Crystal record: Pb4Hg4Se7S (P3m1)

This crystal was derived from SnHgS2 (P3m1) by replacing Sn by Pb, then replacing 87.5% of the S by Se in an ordered pattern.

The geometry is from HSE06 (VASP, 450 eV cutoff) under symmetry constraints. Values from r2SCAN (VASP) and the machine-learned potential PET-MAD-S 1.6 follow a separate relaxation.

Computing times, on virtual CPUs of a shared AMD EPYC server
Method | k-points | One run
HSE06 (VASP) | 2×2×2 | 9.5 min on 16 CPUs
r2SCAN (VASP) | 5×4×4 | 4.1 min on 12 CPUs
PET-MAD-S 1.6 | n/a | under 1 s on 1 CPU
One run is the wall time to compute the 16-atom cell from scratch, at fixed geometry with those k-points, plus any analysis of its bands, orbitals and charges, which differs between methods. Semilocal runs correct the energies, forces and stresses of HSE06 (VASP) for a coarse k-mesh, and a single run's time leaves them out.

Spin-orbit coupling is left out of the properties listed below, though the crystal holds Hg and Pb. The formation energy's elemental references include the S8 molecule. The HSE06 k-mesh is coarse, which can put its gap about 0.05 eV off.

Property | HSE06 | r2SCAN | PET-MAD-S 1.6
Band gap (eV) | 1.02 | 0.68 | n/a
Formation energy (eV/atom) | −0.404 | −0.414 | −0.430
Volume per atom (Å³) | 29.69 | 29.73 | 29.77
Bulk modulus (GPa) | n/a | n/a | 39
Harmonic-mean electron mass (m_e) | n/a | 0.154 | n/a

In HSE06 the gap is indirect. PBEsol in the program VASP disagrees on the band gap, giving 0.32 eV.

At 0 K, PET-MAD-S 1.6 finds no imaginary vibration at the zone centre. Its HSE06 energy of mixing from PbHgS2 and PbHgSe2 in the P3m1 structure is +6 meV/atom.

The crystal is trigonal (P3m1). Its primitive cell in fractional coordinates:
a, b, c = 7.359, 8.634, 8.634 Å; α, β, γ = 60°, 90°, 90°
Se 0.6792 0 0
Se 0.684 0.9983 0.5008
Se 0.684 0.5008 0.9983
Se 0.684 0.5008 0.5008
Se 0.1814 0.1671 0.1671
Se 0.1814 0.1671 0.6658
Se 0.1814 0.6658 0.1671
S 0.1781 0.6667 0.6667
Pb 0.4826 0.8329 0.3342
Pb 0.4826 0.8329 0.8329
Pb 0.4882 0.3333 0.3333
Pb 0.4826 0.3342 0.8329
Hg 0.0406 0 0
Hg 0.0448 0.9901 0.505
Hg 0.0448 0.505 0.9901
Hg 0.0448 0.505 0.505